Relaxed structures: Pd2Sn

In Pd2Sn, one Sn atom in 8 was replaced by In or Pb. All runs used one cell of 24 atoms, in which the atoms and the lattice relaxed.

In substituting for Sn in Pd2Sn (Pnma), 1 in 8, relaxed in r2SCAN:
24
Lattice="-5.7089 -4.3098 -0.014 5.7089 -4.3098 0.014 0.0205 4.3098 8.1787" pbc="T T T"
Pd -1.852 -3.232 0.478
Pd 3.78 -3.232 0.531
Sn -4.496 -3.232 0.9
Sn 1.117 -3.232 0.925
Pd -0.291 -5.416 1.709
Pd -0.291 -1.049 1.709
Pd 2.561 -5.36 2.363
Pd 2.561 -1.105 2.363
In -1.706 -3.232 3.18
Sn 4.029 -3.232 3.198
Pd 0.975 -3.232 3.603
Pd 0.982 1.077 3.582
Pd -0.939 -5.399 4.602
Pd -0.939 -1.066 4.602
Sn -3.982 -1.086 4.971
Sn 1.726 -1.069 4.985
Pd -2.552 -3.232 5.822
Pd -2.557 1.077 5.793
Pd 0.309 -3.232 6.479
Pd 0.3 1.077 6.475
Sn -1.145 -1.095 7.271
Sn 4.564 -1.06 7.285
Pd -3.809 -1.086 7.654
Pd 1.9 -1.069 7.668

In substituting for Sn in Pd2Sn (Pnma), 1 in 8, relaxed in PBEsol:
24
Lattice="-5.6359 -4.2887 -0.0165 5.6359 -4.2887 0.0165 0.0238 4.2887 8.1386" pbc="T T T"
Pd -1.834 -3.217 0.483
Pd 3.75 -3.217 0.533
Sn -4.472 -3.217 0.883
Sn 1.092 -3.217 0.911
Pd -0.296 -5.382 1.73
Pd -0.296 -1.051 1.73
Pd 2.519 -5.339 2.323
Pd 2.519 -1.095 2.323
In -1.698 -3.217 3.172
Sn 3.951 -3.217 3.194
Pd 0.975 -3.217 3.581
Pd 0.968 1.072 3.559
Pd -0.928 -5.373 4.584
Pd -0.928 -1.06 4.584
Sn -3.907 -1.082 4.936
Sn 1.729 -1.062 4.952
Pd -2.504 -3.217 5.819
Pd -2.512 1.072 5.795
Pd 0.317 -3.217 6.417
Pd 0.31 1.072 6.415
Sn -1.106 -1.085 7.244
Sn 4.53 -1.059 7.26
Pd -3.764 -1.08 7.61
Pd 1.872 -1.064 7.626

In substituting for Sn in Pd2Sn (Pnma), 1 in 8, relaxed in HSE06:
24
Lattice="-5.7198 -4.2941 -0.0115 5.7198 -4.2941 0.0115 0.0169 4.2941 8.1647" pbc="T T T"
Pd -1.863 -3.221 0.478
Pd 3.786 -3.221 0.529
Sn -4.5 -3.221 0.901
Sn 1.128 -3.221 0.924
Pd -0.288 -5.396 1.692
Pd -0.288 -1.045 1.692
Pd 2.565 -5.337 2.369
Pd 2.565 -1.104 2.369
In -1.703 -3.221 3.175
Sn 4.043 -3.221 3.186
Pd 0.975 -3.221 3.593
Pd 0.979 1.074 3.572
Pd -0.939 -5.384 4.6
Pd -0.939 -1.057 4.6
Sn -4.001 -1.082 4.967
Sn 1.718 -1.065 4.979
Pd -2.563 -3.221 5.805
Pd -2.568 1.074 5.77
Pd 0.304 -3.221 6.48
Pd 0.297 1.074 6.477
Sn -1.157 -1.09 7.256
Sn 4.562 -1.057 7.268
Pd -3.814 -1.081 7.641
Pd 1.905 -1.066 7.652

Pb substituting for Sn in Pd2Sn (Pnma), 1 in 8, relaxed in r2SCAN:
24
Lattice="-5.7201 -4.3493 -0.0061 5.7201 -4.3493 0.0061 0.0089 4.3493 8.1814" pbc="T T T"
Pd -1.857 -3.262 0.444
Pd 3.81 -3.262 0.508
Sn -4.514 -3.262 0.897
Sn 1.146 -3.262 0.916
Pd -0.27 -5.478 1.686
Pd -0.27 -1.046 1.686
Pd 2.563 -5.416 2.364
Pd 2.563 -1.108 2.364
Pb -1.647 -3.262 3.185
Sn 4.015 -3.262 3.179
Pd 1.085 -3.262 3.617
Pd 0.949 1.087 3.587
Pd -0.964 -5.483 4.617
Pd -0.964 -1.041 4.617
Sn -4.019 -1.108 4.996
Sn 1.701 -1.067 5.002
Pd -2.594 -3.262 5.845
Pd -2.602 1.087 5.796
Pd 0.278 -3.262 6.481
Pd 0.269 1.087 6.482
Sn -1.167 -1.104 7.275
Sn 4.553 -1.071 7.281
Pd -3.84 -1.094 7.672
Pd 1.88 -1.08 7.678

Pb substituting for Sn in Pd2Sn (Pnma), 1 in 8, relaxed in PBEsol:
24
Lattice="-5.6494 -4.3234 -0.0084 5.6494 -4.3234 0.0084 0.0122 4.3234 8.1398" pbc="T T T"
Pd -1.835 -3.243 0.449
Pd 3.774 -3.243 0.512
Sn -4.484 -3.243 0.883
Sn 1.117 -3.243 0.906
Pd -0.276 -5.44 1.708
Pd -0.276 -1.045 1.708
Pd 2.526 -5.384 2.326
Pd 2.526 -1.101 2.326
Pb -1.652 -3.243 3.175
Sn 3.953 -3.243 3.172
Pd 1.067 -3.243 3.594
Pd 0.949 1.081 3.566
Pd -0.953 -5.447 4.596
Pd -0.953 -1.038 4.596
Sn -3.946 -1.1 4.96
Sn 1.703 -1.062 4.969
Pd -2.547 -3.243 5.838
Pd -2.556 1.081 5.791
Pd 0.286 -3.243 6.419
Pd 0.278 1.081 6.423
Sn -1.13 -1.095 7.246
Sn 4.519 -1.067 7.254
Pd -3.796 -1.087 7.627
Pd 1.853 -1.074 7.635

Pb substituting for Sn in Pd2Sn (Pnma), 1 in 8, relaxed in HSE06:
24
Lattice="-5.721 -4.3343 -0.0081 5.721 -4.3343 0.0081 0.0118 4.3343 8.1637" pbc="T T T"
Pd -1.87 -3.251 0.447
Pd 3.82 -3.251 0.511
Sn -4.522 -3.251 0.896
Sn 1.161 -3.251 0.913
Pd -0.267 -5.448 1.677
Pd -0.267 -1.054 1.677
Pd 2.569 -5.394 2.37
Pd 2.569 -1.108 2.37
Pb -1.654 -3.251 3.174
Sn 4.027 -3.251 3.174
Pd 1.069 -3.251 3.605
Pd 0.958 1.084 3.58
Pd -0.96 -5.458 4.606
Pd -0.96 -1.043 4.606
Sn -4.022 -1.1 4.985
Sn 1.699 -1.067 4.994
Pd -2.593 -3.251 5.82
Pd -2.599 1.084 5.771
Pd 0.277 -3.251 6.474
Pd 0.273 1.084 6.478
Sn -1.169 -1.096 7.258
Sn 4.552 -1.071 7.266
Pd -3.835 -1.087 7.653
Pd 1.886 -1.08 7.661
